Relaxed structures: K4I3Cl

In K4I3Cl, one Cl atom in 4 was replaced by Se or Te. All runs used one cell of 32 atoms, in which the atoms and the lattice relaxed.

K4I3Cl (Pm-3m), relaxed in PBE (VASP):
{"group": "Pm-3m", "cell": {"a": 7.034}, "sites": [["Cl", "1b", 0.5, 0.5, 0.5], ["I", "3d", 0, 0, 0.5], ["K", "1a", 0, 0, 0], ["K", "3c", 0, 0.5, 0.5]]}

Se substituting for Cl in K4I3Cl (Pm-3m), 1 in 4, spin-polarized, relaxed in PBE (VASP):
{"group": "Im-3m", "cell": {"a": 14.103}, "sites": [["Cl", "6b", 0, 0, 0.5], ["I", "24h", 0, 0.2507, 0.2507], ["K", "8c", 0.25, 0.25, 0.25], ["K", "12d", 0, 0.25, 0.5], ["K", "12e", 0, 0, 0.2598], ["Se", "2a", 0, 0, 0]]}

Te substituting for Cl in K4I3Cl (Pm-3m), 1 in 4, spin-polarized, relaxed in PBE (VASP):
{"group": "Im-3m", "cell": {"a": 14.141}, "sites": [["Cl", "6b", 0, 0, 0.5], ["I", "24h", 0, 0.2513, 0.2513], ["K", "8c", 0.25, 0.25, 0.25], ["K", "12d", 0, 0.25, 0.5], ["K", "12e", 0, 0, 0.2668], ["Te", "2a", 0, 0, 0]]}
